Computed properties of LiTiHf2O6 (I4/m)

This crystal was derived from LiRuPb2O6 (I4/m) by replacing Ru by Ti, then replacing Pb by Hf.

Structure relaxed by r2SCAN in the program VASP. Also run on that structure: RPA@r2SCAN (VASP). Relaxed separately: the machine-learned potential SevenNet-0.

Computing times, on virtual CPUs of a shared Intel Xeon server
Method | k-points | One run
r2SCAN (VASP) | 7×7×7 | 2.5 min on 2 CPUs
r2SCAN+SOC (VASP) | 7×7×7 | 3.1 min on 12 CPUs
v2-sregTM (VASP) | 7×7×7 | 17 min on 1 CPU
MS2 (VASP) | 7×7×7 | 5.4 min on 1 CPU
RPA@r2SCAN (VASP) | n/a | 1.7 h on 16 CPUs
SevenNet-0 | n/a | under 1 s on 1 CPU
One run is the wall time to compute the 10-atom cell from scratch, at fixed geometry with those k-points, plus any analysis of its bands, orbitals and charges, which differs between methods. The RPA's time for a cell covers about twenty starts of its program, on the primitive cell and several k-meshes, which count as one run.

A machine-learned potential finds that this structure, once disturbed, distorts and gains at least 408 meV per atom. The RPA's numerical error is about 5 meV per atom in a crystal with a clear gap and 15 in one without, or at times three times that, so it doesn't resolve smaller differences. The density of states is a broadened average over interpolated bands, and can be 20% or more from the value at the Fermi level itself.

{"space_group": "I4/m (No. 87)", "abc_angstrom": [5.243, 5.243, 7.263], "angles": [90, 90, 90], "sites": [["Li", "2a", 0, 0, 0], ["O", "4e", 0, 0, 0.2441], ["O", "8h", 0.163, 0.347, 0], ["Ti", "2b", 0, 0, 0.5], ["Hf", "4d", 0, 0.5, 0.25]]}

Method | Formation energy (eV/atom) | Volume per atom (Å³) | Density of states at E_F (states/eV per atom)
r2SCAN | −2.917 | 9.98 | 0.37
RPA@r2SCAN | −2.773 | n/a | n/a
SevenNet-0 | −2.713 | 10.47 | n/a

It has no band gap in r2SCAN, and the states at the Fermi level are mainly Hf d and Ti d. The hybrid HSE06 in the program VASP has no result, as it failed a test of convergence.

At 0 K, SevenNet-0 finds it unstable, with imaginary vibration at the zone centre (down to 302i cm⁻¹).